Crystal record: Hg2InAlCl4 (Cm)

The starting structure is a calculated one from the Alexandria database (agm004786991).

VASP relaxed the cell in PBEsol, with PBE PAW potentials (Al, Cl, In_d, Hg), a 450 eV cutoff, Gaussian smearing of 0.02 eV. That geometry also served for the hybrid HSE06 (VASP). A copy was also relaxed with the machine-learned potential PET-OMat-S and r2SCAN (VASP).

Computing times, on virtual CPUs of a shared Intel Xeon server
Method | k-points | One run
PBEsol (VASP) | 4×4×4 | 2.8 min on 1 CPU
r2SCAN (VASP) | 4×4×4 | 4.1 min on 2 CPUs
LMBJ (VASP) | 4×4×4 | 5.1 min on 1 CPU
DD-r2SCANH (VASP) | 2×2×2 | 2 min on 4 CPUs
HSE06 (VASP) | 3×3×3 | 3.8 min on 16 CPUs
RPA@r2SCAN (VASP) | n/a | 3.3 h on 16 CPUs
PET-OMat-S | n/a | under 1 s on 1 CPU
One run is the wall time to compute the 8-atom cell from scratch, at fixed geometry with those k-points, plus any analysis of its bands, orbitals and charges, which differs between methods. One run of DD-r2SCANH (VASP) leaves out the run for its permittivity. Semilocal runs correct the energies, forces and stresses of HSE06 (VASP) for a coarse k-mesh, and a single run's time leaves them out. The RPA's time for a cell covers about twenty starts of its program, on the primitive cell and several k-meshes, which count as one run.

Spin-orbit coupling is left out of the properties listed below, though the crystal holds Hg. The HSE06 k-mesh is coarse, which can put its gap about 0.05 eV off.

The crystal is monoclinic (Cm). Its primitive cell in fractional coordinates:
a, b, c = 6.042, 6.261, 7.095 Å; α, β, γ = 86.5°, 64.8°, 81.76°
Al 0.6935 0.6435 0.6556
Cl 0.3399 0.626 0.6556
Cl 0.7086 0.4928 0.9295
Cl 0.7249 0.985 0.6556
Cl 0.9825 0.4928 0.3817
In 0.1874 0.1597 0.6556
Hg 0.0172 0.9905 0.1045
Hg 0.4661 0.9905 0.2067

Al has 4 Cl at 2.14 to 2.17 Å.

Property | PBEsol | HSE06 | PET-OMat-S | r2SCAN
Band gap (eV) | 1.00 | 1.23 | n/a | 1.42
Formation energy (eV/atom) | −0.959 | n/a | −1.153 | −1.135
Volume per atom (Å³) | 30.04 | n/a | 36.72 | 31.63
Bulk modulus (GPa) | 10 | n/a | 4 | 9
Harmonic-mean electron mass (m_e) | 0.611 | 0.606 | n/a | 0.671
Harmonic-mean hole mass (m_e) | 0.18 | 0.16 | n/a | 0.24

In PBEsol the gap is indirect; the valence edge is mainly Hg s; the conduction edge is mainly In p and Hg p. In GPAW, PBEsol gives a band gap of 0.81 eV.

At 0 K, PBEsol finds a vibration that is very soft or unstable, though PBEsol in the program GPAW finds no imaginary vibration at the zone centre. The RPA's numerical error is about 5 meV per atom in a crystal with a clear gap and 15 in one without, or at times three times that, so it doesn't resolve smaller differences. In RPA@r2SCAN (VASP), at the PBEsol geometry and so with some strain energy, this crystal's formation energy from the elements is −1.133 eV/atom.